Ru4CoNi3Al8 (I4/mmm)

This crystal was modelled from FeCoAl2 (P4/mmm) by replacing Fe by Ru, then replacing 75% of the Co by Ni in an ordered pattern.

How was it computed?
VASP relaxed the cell in r2SCAN, with PBE PAW potentials (Al, Co, Ni, Ru_pv), a 450 eV cutoff, Gaussian smearing of 0.1 eV. A copy was also relaxed with the machine-learned potential PET-OMat-S.

Computing times, on virtual CPUs of a shared AMD EPYC server
Method | k-points | One run
r2SCAN (VASP) | 7×7×7 | 4 min on 12 CPUs
r2SCAN-L (VASP) | 7×7×7 | 4.9 min on 4 CPUs
PET-OMat-S | n/a | under 1 s on 1 CPU
One run is the wall time to compute the 16-atom cell from scratch, at fixed geometry with those k-points, plus any analysis of its bands, orbitals and charges, which differs between methods.

The properties listed below are for a state with no moment on Co or Ni. The density of states is a broadened average over interpolated bands, and can be 20% or more from the value at the Fermi level itself.

Where are the atoms?
data_Ru4CoNi3Al8
_symmetry_space_group_name_H-M 'I4/mmm'
_symmetry_Int_Tables_number 139
_cell_length_a 8.155
_cell_length_b 8.155
_cell_length_c 5.995
_cell_angle_alpha 90
_cell_angle_beta 90
_cell_angle_gamma 90
loop_
_atom_site_label
_atom_site_fract_x
_atom_site_fract_y
_atom_site_fract_z
Al1 0 0.2469 0.2537
Ru1 0.2484 0.2484 0
Ni1 0 0.5 0
Ni2 0 0 0
Co1 0 0 0.5

What does the calculation predict?
Method | Formation energy (eV/atom) | Volume per atom (Å³) | Bulk modulus (GPa) | Density of states within 0.4 eV of E_F (states/eV per atom)
r2SCAN | −0.769 | 12.46 | n/a | 0.23
PET-OMat-S | −0.705 | 12.75 | 182 | n/a

It has no band gap in r2SCAN, and the states at the Fermi level are mainly Ru d, Ni d and Co d.

What is known of its stability?
At 0 K, PET-OMat-S finds no imaginary vibration at the zone centre. Its r2SCAN energy of mixing from RuCoAl2 and RuNiAl2 in the P4/mmm structure is −9 meV/atom.